Relaxed structures: HgZn2SSe2

In HgZn2SSe2, a fraction x of the Zn atoms was replaced by Cd. Every composition used one cell of 12 atoms with 4 of these sites, and the atoms and the lattice relaxed.

HgZn2SSe2 (P1), relaxed in HSE06 (our DFT code):
12
Lattice="-4.3019 -2.0254 -5.2086 -2.4783 4.0508 5.2251 2.4781 4.0503 -5.2248" pbc="T T T"
Hg -1.302 4.049 -6.919
Se 0.098 4.051 -4.661
Zn -0.538 2.025 -3.396
Zn -0.539 6.076 -3.396
Se -2.999 2.025 -3.213
Se -2.999 6.075 -3.213
Hg -3.78 4.049 -1.694
S 0.473 2.026 -1.275
S 0.473 6.076 -1.275
Zn 0.001 4.051 -0.097
Se -2.38 4.051 0.564
Zn -2.477 4.051 5.128

HgZn2SSe2 (started in P1), relaxed in r2SCAN (our DFT code):
{"group": "Cm", "cell": {"a": 13.456, "b": 4.023, "c": 5.77, "beta": 115.05}, "sites": [["Hg", "2a", 0.1613, 0.5, 0.6474], ["S", "2a", 0.489, 0, 0.2217], ["Se", "2a", 0.1663, 0, 0.9533], ["Se", "2a", 0.3455, 0.5, 0.5815], ["Zn", "2a", 0.3416, 0, 0.3339], ["Zn", "2a", 0.4965, 0.5, 0.0122]]}

HgZn2SSe2 (P1), relaxed in SG4 (VASP):
12
Lattice="-4.2556 -2.0006 -5.1576 -2.4583 4.0016 5.1793 2.4582 4.002 -5.1796" pbc="T T T"
Hg -1.295 4.004 -6.849
Se 0.111 4.002 -4.61
Zn -0.525 2.001 -3.362
Zn -0.525 6.003 -3.362
Se -2.958 2.002 -3.197
Se -2.958 6.004 -3.197
Hg -3.754 4.003 -1.669
S 0.455 2 -1.259
S 0.455 6.002 -1.259
Zn 0.003 4.001 -0.103
Se -2.348 4.001 0.569
Zn -2.455 4.001 5.077

HgZn2SSe2 (P1), relaxed in r2SCAN+SOC (our DFT code):
12
Lattice="-4.2785 -2.0104 -5.1808 -2.471 4.0211 5.2022 2.4709 4.0213 -5.2024" pbc="T T T"
Hg -1.299 4.022 -6.879
Se 0.111 4.021 -4.632
Zn -0.532 2.01 -3.38
Zn -0.532 6.031 -3.38
Se -2.975 2.011 -3.208
Se -2.975 6.033 -3.208
Hg -3.77 4.022 -1.677
S 0.46 2.01 -1.268
S 0.46 6.031 -1.268
Zn 0.002 4.021 -0.099
Se -2.36 4.021 0.57
Zn -2.469 4.021 5.103

HgZn2SSe2 (P1), relaxed in LDA (CP2K):
12
Lattice="-4.2175 -1.9832 -5.1122 -2.4369 3.9659 5.1346 2.4371 3.9655 -5.1342" pbc="T T T"
Hg -1.282 3.967 -6.788
Se 0.111 3.965 -4.569
Zn -0.52 1.982 -3.333
Zn -0.52 5.948 -3.333
Se -2.931 1.984 -3.169
Se -2.931 5.949 -3.168
Hg -3.719 3.967 -1.654
S 0.449 1.982 -1.248
S 0.449 5.948 -1.248
Zn 0.003 3.964 -0.102
Se -2.326 3.966 0.565
Zn -2.434 3.965 5.033

Hg2Zn3CdS2Se4 (P1), relaxed in r2SCAN (our DFT code):
12
Lattice="-4.3403 -2.0496 -5.2527 -2.4994 4.1027 5.2672 2.4978 4.1043 -5.2691" pbc="T T T"
Hg -1.325 4.127 -7.009
Se -0.038 4.107 -4.685
Zn -0.58 2.059 -3.439
Zn -0.53 6.147 -3.423
Se -3.044 2.056 -3.255
Se -2.949 6.159 -3.137
Hg -3.765 4.097 -1.671
S 0.503 2.166 -1.367
S 0.494 6.035 -1.342
Zn -0.006 4.095 -0.108
Se -2.384 4.097 0.617
Cd -2.5 4.106 5.16

Hg2Zn3CdS2Se4 (P1), relaxed in SG4 (VASP):
12
Lattice="-4.3113 -2.038 -5.2206 -2.4816 4.079 5.2343 2.4802 4.0803 -5.236" pbc="T T T"
Hg -1.318 4.101 -6.969
Se -0.044 4.083 -4.657
Zn -0.575 2.044 -3.414
Zn -0.518 6.115 -3.4
Se -3.027 2.045 -3.232
Se -2.928 6.122 -3.115
Hg -3.745 4.072 -1.665
S 0.505 2.15 -1.355
S 0.495 6.004 -1.33
Zn -0.006 4.071 -0.112
Se -2.37 4.075 0.608
Cd -2.483 4.082 5.129

Hg2Zn3CdS2Se4 (P1), relaxed in LDA (CP2K):
12
Lattice="-4.2733 -2.0206 -5.1747 -2.4606 4.044 5.189 2.4592 4.0452 -5.1906" pbc="T T T"
Hg -1.308 4.07 -6.906
Se -0.043 4.047 -4.616
Zn -0.569 2.022 -3.39
Zn -0.512 6.064 -3.375
Se -2.998 2.028 -3.205
Se -2.899 6.071 -3.08
Hg -3.717 4.035 -1.653
S 0.497 2.136 -1.347
S 0.489 5.948 -1.321
Zn -0.004 4.035 -0.109
Se -2.348 4.039 0.599
Cd -2.461 4.047 5.098

HgZnCdSSe2 (P1), relaxed in HSE06 (our DFT code):
12
Lattice="-4.3926 -2.0884 -5.342 -2.5429 4.1773 5.369 2.5423 4.1764 -5.3685" pbc="T T T"
Hg -1.272 4.175 -7.105
Se -0.025 4.178 -4.751
Zn -0.572 2.089 -3.499
Zn -0.572 6.266 -3.498
Se -3.023 2.088 -3.173
Se -3.023 6.265 -3.173
Hg -3.815 4.175 -1.736
S 0.565 2.089 -1.45
S 0.565 6.266 -1.45
Cd -0.01 4.177 -0.101
Se -2.568 4.178 0.618
Cd -2.553 4.178 5.268

HgZnCdSSe2 (started in P1), relaxed in r2SCAN (our DFT code):
{"group": "Cm", "cell": {"a": 13.797, "b": 4.159, "c": 5.938, "beta": 115.25}, "sites": [["Cd", "2a", 0.4955, 0.5, 0.0103], ["Hg", "2a", 0.1654, 0.5, 0.656], ["S", "2a", 0.4902, 0, 0.2524], ["Se", "2a", 0.1737, 0, 0.9438], ["Se", "2a", 0.3363, 0.5, 0.5562], ["Zn", "2a", 0.339, 0, 0.3313]]}

HgZnCdSSe2 (P1), relaxed in SG4 (VASP):
12
Lattice="-4.3496 -2.0682 -5.2963 -2.5235 4.1358 5.328 2.5239 4.1356 -5.3277" pbc="T T T"
Hg -1.258 4.134 -7.044
Se -0.023 4.137 -4.7
Zn -0.56 2.07 -3.469
Zn -0.56 6.206 -3.469
Se -2.982 2.067 -3.155
Se -2.982 6.202 -3.155
Hg -3.782 4.134 -1.716
S 0.556 2.067 -1.445
S 0.557 6.203 -1.444
Cd -0.014 4.135 -0.104
Se -2.547 4.137 0.628
Cd -2.538 4.135 5.224

HgZnCdSSe2 (started in P1), relaxed in r2SCAN+SOC (our DFT code):
{"group": "Cm", "cell": {"a": 13.777, "b": 4.156, "c": 5.927, "beta": 115.25}, "sites": [["Cd", "2a", 0.4957, 0.5, 0.0105], ["Hg", "2a", 0.1652, 0.5, 0.656], ["S", "2a", 0.4906, 0, 0.2533], ["Se", "2a", 0.1737, 0, 0.9423], ["Se", "2a", 0.3359, 0.5, 0.5564], ["Zn", "2a", 0.3389, 0, 0.3314]]}

HgZnCdSSe2 (P1), relaxed in LDA (CP2K):
12
Lattice="-4.312 -2.0501 -5.2502 -2.5037 4.0999 5.2831 2.5038 4.0998 -5.283" pbc="T T T"
Hg -1.252 4.101 -6.986
Se -0.024 4.099 -4.664
Zn -0.552 2.048 -3.446
Zn -0.552 6.148 -3.446
Se -2.951 2.051 -3.123
Se -2.951 6.15 -3.123
Hg -3.756 4.101 -1.703
S 0.55 2.05 -1.438
S 0.55 6.15 -1.438
Cd -0.014 4.1 -0.089
Se -2.527 4.099 0.619
Cd -2.518 4.1 5.194

Hg2ZnCd3S2Se4 (P1), relaxed in r2SCAN (our DFT code):
12
Lattice="-4.4594 -2.1188 -5.3956 -2.5548 4.2357 5.4017 2.5568 4.2387 -5.4031" pbc="T T T"
Hg -1.294 4.256 -7.156
S -3.82 4.237 -6.736
Se -0.01 4.12 -4.829
Cd -0.584 6.363 -3.553
Zn -0.584 2.108 -3.52
Se -3.04 2.113 -3.186
Se -3.197 6.366 -3.205
Hg -3.912 4.229 -1.791
S 0.531 2.115 -1.459
Cd 0.036 4.229 -0.075
Se -2.558 4.349 0.536
Cd -2.571 4.242 5.284

Hg2ZnCd3S2Se4 (P1), relaxed in SG4 (VASP):
12
Lattice="-4.4282 -2.1042 -5.3608 -2.5369 4.2074 5.3665 2.5384 4.2104 -5.3682" pbc="T T T"
Hg -1.288 4.226 -7.114
S -3.791 4.209 -6.69
Se -0.014 4.094 -4.802
Zn -0.578 2.095 -3.492
Cd -0.576 6.322 -3.528
Se -3.022 2.099 -3.163
Se -3.174 6.322 -3.184
Hg -3.887 4.201 -1.782
S 0.533 2.102 -1.445
Cd 0.034 4.2 -0.074
Se -2.545 4.321 0.527
Cd -2.554 4.215 5.248

Hg2ZnCd3S2Se4 (P1), relaxed in LDA (CP2K):
12
Lattice="-4.3889 -2.0863 -5.3142 -2.5167 4.1724 5.3214 2.5174 4.1746 -5.3228" pbc="T T T"
Hg -1.28 4.195 -7.056
S -3.757 4.173 -6.634
Cd -4.357 2.077 -5.376
Se -0.013 4.056 -4.765
Zn -0.572 2.077 -3.466
Cd -0.572 6.266 -3.509
Se -2.991 2.084 -3.133
Se -3.143 6.27 -3.149
Hg -3.857 4.165 -1.766
S 0.528 2.084 -1.439
Se -2.525 4.286 0.521
Cd -2.532 4.18 5.217

HgCd2SSe2 (P1), relaxed in HSE06 (our DFT code):
12
Lattice="-4.5291 -2.1464 -5.4877 -2.5866 4.2929 5.4865 2.5864 4.2922 -5.4861" pbc="T T T"
Hg -1.373 4.291 -7.303
Se 0.019 4.293 -5.019
Cd -0.602 2.146 -3.592
Cd -0.602 6.439 -3.592
Se -3.239 2.146 -3.223
Se -3.239 6.438 -3.223
Hg -3.96 4.291 -1.817
S 0.628 2.147 -1.358
S 0.628 6.439 -1.357
Cd 0.035 4.293 -0.08
Se -2.568 4.293 0.467
Cd -2.551 4.293 5.406

HgCd2SSe2 (P1), relaxed in SG4 (VASP):
12
Lattice="-4.4941 -2.1299 -5.4448 -2.5668 4.2593 5.4439 2.5672 4.2596 -5.444" pbc="T T T"
Hg -1.369 4.258 -7.248
Se 0.02 4.26 -4.979
Cd -0.592 2.131 -3.561
Cd -0.592 6.39 -3.561
Se -3.209 2.129 -3.203
Se -3.209 6.388 -3.203
Hg -3.936 4.258 -1.804
S 0.619 2.13 -1.342
S 0.62 6.389 -1.342
Cd 0.035 4.26 -0.082
Se -2.547 4.26 0.465
Cd -2.532 4.26 5.362

HgCd2SSe2 (started in P1), relaxed in LDA (CP2K):
{"group": "Cm", "cell": {"a": 14.004, "b": 4.221, "c": 5.973, "beta": 115.24}, "sites": [["Cd", "2a", 0.0001, 0, 0.0132], ["Cd", "2a", 0.3388, 0, 0.3329], ["Hg", "2a", 0.1609, 0.5, 0.6533], ["S", "2a", 0.4992, 0, 0.2453], ["Se", "2a", 0.1661, 0, 0.9198], ["Se", "2a", 0.3349, 0.5, 0.5854]]}
